Relaxed structures: SnSi9

In SnSi9, one Sn atom in 4 was replaced by Al, As or Sb. All runs used one cell of 40 atoms, in which the atoms and the lattice relaxed.

SnSi9 (R3m), relaxed in r2SCAN+rVV10:
{"group": "R3m", "cell": {"a": 3.92, "c": 48.109}, "sites": [["Si", "3a", 0, 0, 0.0469], ["Si", "3a", 0, 0, 0.0954], ["Si", "3a", 0, 0, 0.251], ["Si", "3a", 0, 0, 0.3], ["Si", "3a", 0, 0, 0.5042], ["Si", "3a", 0, 0, 0.649], ["Si", "3a", 0, 0, 0.698], ["Si", "3a", 0, 0, 0.853], ["Si", "3a", 0, 0, 0.902], ["Sn", "3a", 0, 0, 0.4504]]}

Al substituting for Sn in SnSi9 (R3m), 1 in 4, spin-polarized, relaxed in r2SCAN:
{"group": "R3m", "cell": {"a": 7.801, "c": 48.332}, "sites": [["Al", "3a", 0, 0, 0.9519], ["Si", "3a", 0, 0, 0.0028], ["Si", "3a", 0, 0, 0.1493], ["Si", "3a", 0, 0, 0.1982], ["Si", "3a", 0, 0, 0.3531], ["Si", "3a", 0, 0, 0.402], ["Si", "3a", 0, 0, 0.5469], ["Si", "3a", 0, 0, 0.5953], ["Si", "3a", 0, 0, 0.751], ["Si", "3a", 0, 0, 0.7998], ["Si", "9b", 0.0001, 0.5001, 0.149], ["Si", "9b", 0.0002, 0.5001, 0.4018], ["Si", "9b", 0.0004, 0.5002, 0.7998], ["Si", "9b", 0.0004, 0.5002, 0.751], ["Si", "9b", 0.0005, 0.5003, 0.5472], ["Si", "9b", 0.0182, 0.5091, 0.5955], ["Si", "9b", 0.1669, 0.3338, 0.5311], ["Si", "9b", 0.167, 0.334, 0.3376], ["Si", "9b", 0.168, 0.3359, 0.6863], ["Sn", "9b", 0.0051, 0.5025, 0.9505]]}

Al substituting for Sn in SnSi9 (R3m), 1 in 4, spin-polarized, relaxed in PBEsol:
{"group": "R3m", "cell": {"a": 7.781, "c": 48.234}, "sites": [["Al", "3a", 0, 0, 0.9524], ["Si", "3a", 0, 0, 0.0031], ["Si", "3a", 0, 0, 0.1493], ["Si", "3a", 0, 0, 0.1982], ["Si", "3a", 0, 0, 0.3532], ["Si", "3a", 0, 0, 0.402], ["Si", "3a", 0, 0, 0.547], ["Si", "3a", 0, 0, 0.5954], ["Si", "3a", 0, 0, 0.7511], ["Si", "3a", 0, 0, 0.7999], ["Si", "9b", 0.0003, 0.5001, 0.1489], ["Si", "9b", 0.0005, 0.5002, 0.4018], ["Si", "9b", 0.0005, 0.5002, 0.7998], ["Si", "9b", 0.0005, 0.5003, 0.751], ["Si", "9b", 0.0007, 0.5003, 0.5471], ["Si", "9b", 0.02, 0.51, 0.5954], ["Si", "9b", 0.1668, 0.3336, 0.531], ["Si", "9b", 0.1669, 0.3339, 0.3375], ["Si", "9b", 0.1677, 0.3355, 0.6864], ["Sn", "9b", 0.0063, 0.5031, 0.9505]]}

Al substituting for Sn in SnSi9 (R3m), 1 in 4, spin-polarized, relaxed in r2SCAN+rVV10:
{"group": "R3m", "cell": {"a": 7.786, "c": 48.251}, "sites": [["Al", "3a", 0, 0, 0.452], ["Si", "3a", 0, 0, 0.0469], ["Si", "3a", 0, 0, 0.0953], ["Si", "3a", 0, 0, 0.251], ["Si", "3a", 0, 0, 0.2998], ["Si", "3a", 0, 0, 0.5028], ["Si", "3a", 0, 0, 0.6493], ["Si", "3a", 0, 0, 0.6982], ["Si", "3a", 0, 0, 0.8531], ["Si", "3a", 0, 0, 0.902], ["Si", "9b", 0.0001, 0.5001, 0.649], ["Si", "9b", 0.0002, 0.5001, 0.9018], ["Si", "9b", 0.0004, 0.5002, 0.2998], ["Si", "9b", 0.0005, 0.5002, 0.251], ["Si", "9b", 0.0005, 0.5003, 0.0472], ["Si", "9b", 0.0184, 0.5092, 0.0955], ["Si", "9b", 0.1669, 0.3337, 0.0311], ["Si", "9b", 0.167, 0.334, 0.8376], ["Si", "9b", 0.1679, 0.3359, 0.1863], ["Sn", "9b", 0.0053, 0.5026, 0.4505]]}

As substituting for Sn in SnSi9 (R3m), 1 in 4, relaxed in r2SCAN:
{"group": "R3m", "cell": {"a": 7.823, "c": 47.85}, "sites": [["As", "3a", 0, 0, 0.0504], ["Si", "3a", 0, 0, 0.2009], ["Si", "3a", 0, 0, 0.2503], ["Si", "3a", 0, 0, 0.4052], ["Si", "3a", 0, 0, 0.4538], ["Si", "3a", 0, 0, 0.5975], ["Si", "3a", 0, 0, 0.6466], ["Si", "3a", 0, 0, 0.8002], ["Si", "3a", 0, 0, 0.85], ["Si", "3a", 0, 0, 0.9975], ["Si", "9b", 0.0007, 0.5003, 0.8024], ["Si", "9b", 0.0011, 0.5006, 0.8515], ["Si", "9b", 0.0017, 0.5008, 0.6476], ["Si", "9b", 0.0032, 0.5016, 0.5983], ["Si", "9b", 0.1668, 0.3336, 0.3287], ["Si", "9b", 0.1671, 0.3343, 0.5823], ["Si", "9b", 0.1673, 0.3347, 0.5331], ["Si", "9b", 0.169, 0.338, 0.7859], ["Si", "9b", 0.1714, 0.3428, 0.7369], ["Sn", "9b", 0.0036, 0.5018, 0.049]]}

As substituting for Sn in SnSi9 (R3m), 1 in 4, relaxed in PBEsol:
{"group": "R3m", "cell": {"a": 7.806, "c": 47.688}, "sites": [["As", "3a", 0, 0, 0.0502], ["Si", "3a", 0, 0, 0.2011], ["Si", "3a", 0, 0, 0.2506], ["Si", "3a", 0, 0, 0.4054], ["Si", "3a", 0, 0, 0.4541], ["Si", "3a", 0, 0, 0.5973], ["Si", "3a", 0, 0, 0.6465], ["Si", "3a", 0, 0, 0.8], ["Si", "3a", 0, 0, 0.8499], ["Si", "3a", 0, 0, 0.9977], ["Si", "9b", 0.0009, 0.5005, 0.8025], ["Si", "9b", 0.0014, 0.5007, 0.8516], ["Si", "9b", 0.002, 0.501, 0.6476], ["Si", "9b", 0.0037, 0.5019, 0.5983], ["Si", "9b", 0.1668, 0.3336, 0.3286], ["Si", "9b", 0.1672, 0.3344, 0.5823], ["Si", "9b", 0.1675, 0.335, 0.533], ["Si", "9b", 0.1692, 0.3384, 0.786], ["Si", "9b", 0.1713, 0.3426, 0.7369], ["Sn", "9b", 0.0041, 0.5021, 0.0489]]}

As substituting for Sn in SnSi9 (R3m), 1 in 4, relaxed in r2SCAN+rVV10:
{"group": "R3m", "cell": {"a": 7.808, "c": 47.748}, "sites": [["As", "3a", 0, 0, 0.9497], ["Si", "3a", 0, 0, 0.0023], ["Si", "3a", 0, 0, 0.15], ["Si", "3a", 0, 0, 0.1999], ["Si", "3a", 0, 0, 0.3534], ["Si", "3a", 0, 0, 0.4026], ["Si", "3a", 0, 0, 0.5461], ["Si", "3a", 0, 0, 0.5947], ["Si", "3a", 0, 0, 0.7496], ["Si", "3a", 0, 0, 0.799], ["Si", "9b", 0.0003, 0.5001, 0.0046], ["Si", "9b", 0.001, 0.5005, 0.7511], ["Si", "9b", 0.0015, 0.5007, 0.8003], ["Si", "9b", 0.0048, 0.5024, 0.5474], ["Si", "9b", 0.0095, 0.5048, 0.5964], ["Si", "9b", 0.167, 0.3341, 0.531], ["Si", "9b", 0.1673, 0.3346, 0.4818], ["Si", "9b", 0.1676, 0.3352, 0.6857], ["Si", "9b", 0.1684, 0.3367, 0.735], ["Sn", "9b", 0.1685, 0.3371, 0.2843]]}

Sb substituting for Sn in SnSi9 (R3m), 1 in 4, relaxed in r2SCAN:
{"group": "R3m", "cell": {"a": 7.85, "c": 48.086}, "sites": [["Sb", "3a", 0, 0, 0.0499], ["Si", "3a", 0, 0, 0.2003], ["Si", "3a", 0, 0, 0.2494], ["Si", "3a", 0, 0, 0.4052], ["Si", "3a", 0, 0, 0.4537], ["Si", "3a", 0, 0, 0.5974], ["Si", "3a", 0, 0, 0.6465], ["Si", "3a", 0, 0, 0.8019], ["Si", "3a", 0, 0, 0.8511], ["Si", "3a", 0, 0, 0.9946], ["Si", "9b", 0.0003, 0.5002, 0.8515], ["Si", "9b", 0.0014, 0.5007, 0.5977], ["Si", "9b", 0.0056, 0.5028, 0.4049], ["Si", "9b", 0.1668, 0.3336, 0.5333], ["Si", "9b", 0.1668, 0.3336, 0.1358], ["Si", "9b", 0.1668, 0.3336, 0.5823], ["Si", "9b", 0.1669, 0.3339, 0.3286], ["Si", "9b", 0.1674, 0.3348, 0.9801], ["Si", "9b", 0.1676, 0.3352, 0.7869], ["Sn", "9b", 0.0041, 0.502, 0.0489]]}

Sb substituting for Sn in SnSi9 (R3m), 1 in 4, relaxed in PBEsol:
{"group": "R3m", "cell": {"a": 7.834, "c": 47.914}, "sites": [["Sb", "3a", 0, 0, 0.5499], ["Si", "3a", 0, 0, 0.0973], ["Si", "3a", 0, 0, 0.1464], ["Si", "3a", 0, 0, 0.3018], ["Si", "3a", 0, 0, 0.3511], ["Si", "3a", 0, 0, 0.4947], ["Si", "3a", 0, 0, 0.7004], ["Si", "3a", 0, 0, 0.7495], ["Si", "3a", 0, 0, 0.9053], ["Si", "3a", 0, 0, 0.9539], ["Si", "9b", 0.0005, 0.5003, 0.3516], ["Si", "9b", 0.0016, 0.5008, 0.0977], ["Si", "9b", 0.0064, 0.5032, 0.9049], ["Si", "9b", 0.1667, 0.3335, 0.6359], ["Si", "9b", 0.1668, 0.3336, 0.0823], ["Si", "9b", 0.1668, 0.3337, 0.0332], ["Si", "9b", 0.167, 0.334, 0.8284], ["Si", "9b", 0.1673, 0.3346, 0.4801], ["Si", "9b", 0.1676, 0.3353, 0.287], ["Sn", "9b", 0.0046, 0.5023, 0.5488]]}

Sb substituting for Sn in SnSi9 (R3m), 1 in 4, relaxed in r2SCAN+rVV10:
{"group": "R3m", "cell": {"a": 7.836, "c": 47.983}, "sites": [["Sb", "3a", 0, 0, 0.5499], ["Si", "3a", 0, 0, 0.0974], ["Si", "3a", 0, 0, 0.1465], ["Si", "3a", 0, 0, 0.3018], ["Si", "3a", 0, 0, 0.3511], ["Si", "3a", 0, 0, 0.4947], ["Si", "3a", 0, 0, 0.7003], ["Si", "3a", 0, 0, 0.7494], ["Si", "3a", 0, 0, 0.9052], ["Si", "3a", 0, 0, 0.9538], ["Si", "9b", 0.0004, 0.5002, 0.3515], ["Si", "9b", 0.0014, 0.5007, 0.0977], ["Si", "9b", 0.0057, 0.5029, 0.9049], ["Si", "9b", 0.1668, 0.3336, 0.0823], ["Si", "9b", 0.1668, 0.3336, 0.6358], ["Si", "9b", 0.1668, 0.3337, 0.0333], ["Si", "9b", 0.167, 0.334, 0.8285], ["Si", "9b", 0.1673, 0.3347, 0.4801], ["Si", "9b", 0.1676, 0.3352, 0.2869], ["Sn", "9b", 0.0041, 0.5021, 0.5489]]}
